Computed properties of CaSe3 (Pmm2)

CaSe3 was modelled from MgS3 (Pmm2) by replacing Mg by Ca, then replacing S by Se.

The geometry is from PBEsol (VASP, 520 eV cutoff) under symmetry constraints. Values from the machine-learned potential SevenNet-0 follow a separate relaxation.

Computing times, on virtual CPUs of a shared server
Method | k-points | One run
PBEsol (VASP) | 8×7×9 | 2.6 min on 1 CPU
r2SCAN (VASP) | 8×7×9 | 10 min on 1 CPU
SevenNet-0 | n/a | under 1 s on 1 CPU
One run is the wall time to compute the 4-atom cell from scratch, at fixed geometry with those k-points, plus any analysis of its bands, orbitals and charges, which differs between methods.

A machine-learned potential finds that this structure, once disturbed, distorts and gains at least 21 meV per atom. The density of states is a broadened average over interpolated bands, and can be 20% or more from the value at the Fermi level itself. The orbitals' densities at the program's own Fermi level add up to more than the PBEsol density of states. Two such values in three are over 10% too low, and some by half. The Fermi velocity is from interpolated bands, which at times puts it 10 to 20% too low.

Property | PBEsol | SevenNet-0
Formation energy (eV/atom) | −0.890 | −0.880
Volume per atom (Å³) | 25.37 | 25.97
Density of states at E_F (states/eV per atom) | 0.17 | n/a
Mean Fermi velocity (10⁵ m/s) | 13.3 | n/a

It has no band gap in PBEsol, and the states at the Fermi level are mainly Se p.

At 0 K, SevenNet-0 finds it unstable, with imaginary vibration at the zone centre (down to 119i cm⁻¹).

The crystal is orthorhombic (Pmm2). Its primitive cell in extended XYZ format, in Å:
4
Lattice="4.5231 0 0 0 5.5793 0 0 0 4.0205" pbc="T T T"
Ca 0 2.79 0.453
Se 2.262 0 2.403
Se 0 0 1.337
Se 2.262 2.79 2.508